Relaxed structures: Mg2Pt

Biaxial strain was applied to Mg2Pt in the (10-10) plane. Positive strain is tensile. The atoms and the rest of the lattice relaxed, so that the only stress is the imposed one.

Mg2Pt (P6222), relaxed in r2SCAN (VASP):
{"group": "P6_222", "cell": {"a": 5.432, "c": 13.163}, "sites": [["Mg", "6f", 0, 0.5, 0.5465], ["Mg", "6i", 0.164, 0.328, 0], ["Pt", "3b", 0, 0, "1/6"], ["Pt", "3d", 0, 0.5, "1/6"]]}

Mg2Pt (P6222), -2% biaxial strain in the (10-10) plane, relaxed in r2SCAN (VASP):
{"group": "C222", "cell": {"a": 5.323, "b": 9.55, "c": 12.9}, "sites": [["Mg", "4g", 0, 0.1626, 0], ["Mg", "4j", 0, 0.5, 0.12], ["Mg", "4k", 0.25, 0.25, 0.2135], ["Mg", "4k", 0.25, 0.25, 0.4528], ["Mg", "8l", 0.2472, 0.0854, 0.6663], ["Pt", "2c", 0, 0.5, 0.5], ["Pt", "2d", 0, 0, 0.5], ["Pt", "4i", 0, 0, 0.1668], ["Pt", "4k", 0.25, 0.25, 0.8333]]}

Mg2Pt (P6222), -2% biaxial strain in the (10-10) plane, relaxed in PBEsol (VASP):
{"group": "C222", "cell": {"a": 5.305, "b": 9.514, "c": 12.943}, "sites": [["Mg", "4g", 0, 0.1629, 0], ["Mg", "4j", 0, 0.5, 0.1193], ["Mg", "4k", 0.25, 0.25, 0.2141], ["Mg", "4k", 0.25, 0.25, 0.4523], ["Mg", "8l", 0.2475, 0.0853, 0.6664], ["Pt", "2c", 0, 0.5, 0.5], ["Pt", "2d", 0, 0, 0.5], ["Pt", "4i", 0, 0, 0.1668], ["Pt", "4k", 0.25, 0.25, 0.8333]]}

Mg2Pt (P6222), -1% biaxial strain in the (10-10) plane, relaxed in r2SCAN (VASP):
{"group": "C222", "cell": {"a": 5.378, "b": 9.477, "c": 13.032}, "sites": [["Mg", "4g", 0, 0.1633, 0], ["Mg", "4j", 0, 0.5, 0.1201], ["Mg", "4k", 0.25, 0.25, 0.2133], ["Mg", "4k", 0.25, 0.25, 0.4532], ["Mg", "8l", 0.2466, 0.0837, 0.6665], ["Pt", "2c", 0, 0.5, 0.5], ["Pt", "2d", 0, 0, 0.5], ["Pt", "4i", 0, 0, 0.1667], ["Pt", "4k", 0.25, 0.25, 0.8333]]}

Mg2Pt (P6222), -1% biaxial strain in the (10-10) plane, relaxed in PBEsol (VASP):
{"group": "C222", "cell": {"a": 5.359, "b": 9.443, "c": 13.075}, "sites": [["Mg", "4g", 0, 0.1635, 0], ["Mg", "4j", 0, 0.5, 0.1195], ["Mg", "4k", 0.25, 0.25, 0.2139], ["Mg", "4k", 0.25, 0.25, 0.4526], ["Mg", "8l", 0.2469, 0.0836, 0.6666], ["Pt", "2c", 0, 0.5, 0.5], ["Pt", "2d", 0, 0, 0.5], ["Pt", "4i", 0, 0, 0.1667], ["Pt", "4k", 0.25, 0.25, "5/6"]]}

Mg2Pt (P6222), +1% biaxial strain in the (10-10) plane, relaxed in r2SCAN (VASP):
{"group": "C222", "cell": {"a": 5.486, "b": 9.34, "c": 13.295}, "sites": [["Mg", "4h", 0, 0.1646, 0.5], ["Mg", "4j", 0, 0.5, 0.3796], ["Mg", "4k", 0.25, 0.25, 0.713], ["Mg", "4k", 0.25, 0.25, 0.954], ["Mg", "8l", 0.2454, 0.0804, 0.1668], ["Pt", "2a", 0, 0, 0], ["Pt", "2b", 0, 0.5, 0], ["Pt", "4i", 0, 0, 0.3334], ["Pt", "4k", 0.25, 0.25, 0.3334]]}

Mg2Pt (P6222), +1% biaxial strain in the (10-10) plane, relaxed in PBEsol (VASP):
{"group": "C222", "cell": {"a": 5.468, "b": 9.31, "c": 13.339}, "sites": [["Mg", "4h", 0, 0.1647, 0.5], ["Mg", "4j", 0, 0.5, 0.3802], ["Mg", "4k", 0.25, 0.25, 0.7135], ["Mg", "4k", 0.25, 0.25, 0.9534], ["Mg", "8l", 0.2455, 0.0806, 0.1668], ["Pt", "2a", 0, 0, 0], ["Pt", "2b", 0, 0.5, 0], ["Pt", "4i", 0, 0, 0.3334], ["Pt", "4k", 0.25, 0.25, 0.3333]]}

Mg2Pt (P6222), +2% biaxial strain in the (10-10) plane, relaxed in r2SCAN (VASP):
{"group": "C222", "cell": {"a": 5.54, "b": 9.274, "c": 13.427}, "sites": [["Mg", "4h", 0, 0.1651, 0.5], ["Mg", "4j", 0, 0.5, 0.3795], ["Mg", "4k", 0.25, 0.25, 0.7128], ["Mg", "4k", 0.25, 0.25, 0.9544], ["Mg", "8l", 0.2448, 0.079, 0.1669], ["Pt", "2a", 0, 0, 0], ["Pt", "2b", 0, 0.5, 0], ["Pt", "4i", 0, 0, 0.3333], ["Pt", "4k", 0.25, 0.25, 0.3334]]}

Mg2Pt (P6222), +2% biaxial strain in the (10-10) plane, relaxed in PBEsol (VASP):
{"group": "C222", "cell": {"a": 5.522, "b": 9.247, "c": 13.472}, "sites": [["Mg", "4g", 0, 0.1652, 0], ["Mg", "4j", 0, 0.5, 0.12], ["Mg", "4k", 0.25, 0.25, 0.2133], ["Mg", "4k", 0.25, 0.25, 0.4539], ["Mg", "8l", 0.2448, 0.0792, 0.6669], ["Pt", "2c", 0, 0.5, 0.5], ["Pt", "2d", 0, 0, 0.5], ["Pt", "4i", 0, 0, 0.1666], ["Pt", "4k", 0.25, 0.25, 0.8334]]}

Mg2Pt (P6222), +2% biaxial strain in the (10-10) plane, other dimensions held, relaxed in r2SCAN (VASP):
{"group": "C222", "cell": {"a": 5.54, "b": 9.408, "c": 13.427}, "sites": [["Mg", "4h", 0, 0.1638, 0.5], ["Mg", "4j", 0, 0.5, 0.3784], ["Mg", "4k", 0.25, 0.25, 0.7117], ["Mg", "4k", 0.25, 0.25, 0.9553], ["Mg", "8l", 0.2441, 0.0798, 0.1668], ["Pt", "2a", 0, 0, 0], ["Pt", "2b", 0, 0.5, 0], ["Pt", "4i", 0, 0, 0.3333], ["Pt", "4k", 0.25, 0.25, 0.3334]]}

Mg2Pt (P6222), +2% biaxial strain in the (10-10) plane, other dimensions held, relaxed in PBEsol (VASP):
{"group": "C222", "cell": {"a": 5.522, "b": 9.376, "c": 13.472}, "sites": [["Mg", "4g", 0, 0.1639, 0], ["Mg", "4j", 0, 0.5, 0.121], ["Mg", "4k", 0.25, 0.25, 0.2123], ["Mg", "4k", 0.25, 0.25, 0.4547], ["Mg", "8l", 0.2442, 0.08, 0.6668], ["Pt", "2c", 0, 0.5, 0.5], ["Pt", "2d", 0, 0, 0.5], ["Pt", "4i", 0, 0, 0.1667], ["Pt", "4k", 0.25, 0.25, 0.8334]]}
